Relaxed structures: HfTiC2

The amount of Mn in HfTiC2 was varied, by putting it in place of one Ti atom (site 1 of 4) in cells of 48 and 16 atoms. In each cell the atoms and the lattice relaxed.

HfTiC2 (R3m), relaxed in r2SCAN:
{"group": "R3m", "cell": {"a": 3.182, "c": 62.047}, "sites": [["C", "3a", 0, 0, 0.062], ["C", "3a", 0, 0, 0.189], ["C", "3a", 0, 0, 0.312], ["C", "3a", 0, 0, 0.439], ["C", "3a", 0, 0, 0.562], ["C", "3a", 0, 0, 0.689], ["C", "3a", 0, 0, 0.8121], ["C", "3a", 0, 0, 0.9349], ["Hf", "3a", 0, 0, 0.0005], ["Hf", "3a", 0, 0, 0.5006], ["Hf", "3a", 0, 0, 0.6233], ["Hf", "3a", 0, 0, 0.7506], ["Ti", "3a", 0, 0, 0.1256], ["Ti", "3a", 0, 0, 0.2483], ["Ti", "3a", 0, 0, 0.3755], ["Ti", "3a", 0, 0, 0.8756]]}

HfTiC2 (R3m), relaxed in PBEsol:
{"group": "R3m", "cell": {"a": 3.158, "c": 61.555}, "sites": [["C", "3a", 0, 0, 0.062], ["C", "3a", 0, 0, 0.1892], ["C", "3a", 0, 0, 0.3119], ["C", "3a", 0, 0, 0.4391], ["C", "3a", 0, 0, 0.5619], ["C", "3a", 0, 0, 0.6891], ["C", "3a", 0, 0, 0.812], ["C", "3a", 0, 0, 0.9347], ["Hf", "3a", 0, 0, 0.0005], ["Hf", "3a", 0, 0, 0.5006], ["Hf", "3a", 0, 0, 0.6233], ["Hf", "3a", 0, 0, 0.7506], ["Ti", "3a", 0, 0, 0.1256], ["Ti", "3a", 0, 0, 0.2483], ["Ti", "3a", 0, 0, 0.3756], ["Ti", "3a", 0, 0, 0.8756]]}

Mn substituting for Ti (site 1 of 4) in HfTiC2 (R3m), 8.33% Mn, spin-polarized, relaxed in r2SCAN:
48
Lattice="0 -5.508 0.0001 -4.7701 2.754 -0.0003 1.5891 -0.9175 -20.6236" pbc="T T T"
Hf -3.18 -3.671 -20.567
Hf -0.001 -3.672 -20.567
Hf -1.592 -0.917 -20.567
C -1.584 -2.749 -19.216
C -3.188 0.005 -19.216
C -0.001 -0.008 -19.216
Ti -3.181 -1.835 -18.012
Mn -0.001 -1.836 -18.014
Ti -1.591 0.918 -18.012
C -0.001 -3.663 -16.811
C -1.583 -0.922 -16.811
C -3.188 1.832 -16.811
Hf -1.591 -2.754 -15.456
Hf -3.181 0 -15.457
Hf -0.001 0.001 -15.456
C -3.181 -1.836 -14.102
C -0.001 -1.836 -14.119
C -1.591 0.918 -14.102
Ti -3.178 -3.67 -12.867
Ti -0.001 -3.675 -12.867
Ti -1.594 -0.916 -12.867
C -1.591 -2.754 -11.643
C -3.18 0 -11.643
C 0 0.001 -11.643
Hf -3.181 -1.836 -10.281
Hf 0 -1.836 -10.284
Hf -1.59 0.918 -10.281
C 0 -3.672 -8.931
C -1.591 -0.918 -8.931
C -3.18 1.836 -8.931
Ti -1.59 -2.754 -7.699
Ti -3.18 0 -7.699
Ti 0 0 -7.699
C -3.181 -1.836 -6.473
C 0 -1.836 -6.473
C -1.59 0.919 -6.473
Ti 0 -3.672 -5.254
Ti -1.59 -0.918 -5.252
Ti -3.18 1.836 -5.254
C -1.59 -2.754 -4.014
C -3.18 0 -4.015
C 0 0 -4.014
Hf -1.59 -4.589 -2.669
Hf -3.181 -1.836 -2.669
Hf 0.001 -1.837 -2.669
C 0 -3.672 -1.305
C -1.59 -0.918 -1.289
C -3.18 1.836 -1.305

Mn substituting for Ti (site 1 of 4) in HfTiC2 (R3m), 8.33% Mn, spin-polarized, relaxed in PBEsol:
48
Lattice="0.0001 -5.4641 -0.0001 -4.7322 2.7321 0.0001 1.5779 -0.911 -20.4502" pbc="T T T"
Hf -3.152 -3.642 -20.385
Hf 0 -3.645 -20.386
Hf -1.579 -0.91 -20.386
C -1.566 -2.726 -19.038
C -3.165 0.006 -19.038
C 0 -0.013 -19.038
Ti -3.154 -1.821 -17.858
Mn 0.001 -1.822 -17.86
Ti -1.577 0.91 -17.858
C 0 -3.63 -16.681
C -1.566 -0.917 -16.681
C -3.166 1.815 -16.681
Hf 0 -5.463 -15.332
Hf -1.578 -2.733 -15.332
Hf -3.153 -0.001 -15.332
C -3.154 -1.822 -13.981
C 0 -1.822 -13.999
C -1.577 0.91 -13.981
Ti -3.153 -3.642 -12.762
Ti 0 -3.645 -12.762
Ti -1.579 -0.91 -12.762
C -1.577 -2.732 -11.551
C -3.154 0 -11.551
C 0 0 -11.551
Hf -3.155 -1.821 -10.196
Hf 0 -1.822 -10.198
Hf -1.577 0.911 -10.196
C 0 -3.643 -8.85
C -1.577 -0.911 -8.85
C -3.154 1.821 -8.85
Ti -1.577 -2.732 -7.633
Ti -3.155 0 -7.633
Ti 0 0 -7.633
C -3.155 -1.822 -6.419
C 0.001 -1.822 -6.42
C -1.577 0.911 -6.419
Ti 0 -3.643 -5.212
Ti -1.577 -0.911 -5.21
Ti -3.154 1.821 -5.212
C -1.577 -2.732 -3.988
C -3.155 0 -3.988
C 0 0 -3.988
Hf -3.155 -1.821 -2.646
Hf 0 -1.822 -2.646
Hf -1.577 0.911 -2.646
C 0 -3.643 -1.29
C -1.577 -0.911 -1.274
C -3.155 1.821 -1.29

Mn substituting for Ti (site 1 of 4) in HfTiC2 (R3m), 25% Mn, spin-polarized, relaxed in r2SCAN:
16
Lattice="-3.1792 0 0 1.5896 -2.7533 0 1.5896 0.9178 20.3804" pbc="T T T"
Hf 0 0 0.149
C 0 -1.836 1.488
Mn -1.59 -0.918 2.581
C 0 0 3.672
Hf 0 -1.836 5.013
C -1.59 -0.918 6.361
Ti 0 0 7.606
C 0 -1.836 8.826
Hf 1.59 -0.918 10.191
C 0 0 11.539
Ti 0 -1.836 12.773
C 1.59 -0.918 14
Ti 0 0 15.217
C 0 -1.836 16.46
Hf 1.59 -0.918 17.8
C 0 0 19.176

Mn substituting for Ti (site 1 of 4) in HfTiC2 (R3m), 25% Mn, spin-polarized, relaxed in PBEsol:
16
Lattice="-3.1548 0 0 1.5774 -2.7321 0 1.5774 0.9107 20.145" pbc="T T T"
Hf 0 0 0.179
C 0 -1.821 1.512
Mn -1.577 -0.911 2.554
C 0 0 3.593
Hf 0 -1.821 4.926
C -1.577 -0.911 6.275
Ti 0 0 7.498
C 0 -1.821 8.707
Hf -1.577 -0.911 10.063
C 0 0 11.409
Ti 0 -1.821 12.626
C 1.577 -0.911 13.84
Ti 0 0 15.046
C 0 -1.821 16.271
Hf 1.577 -0.911 17.612
C 0 0 18.974
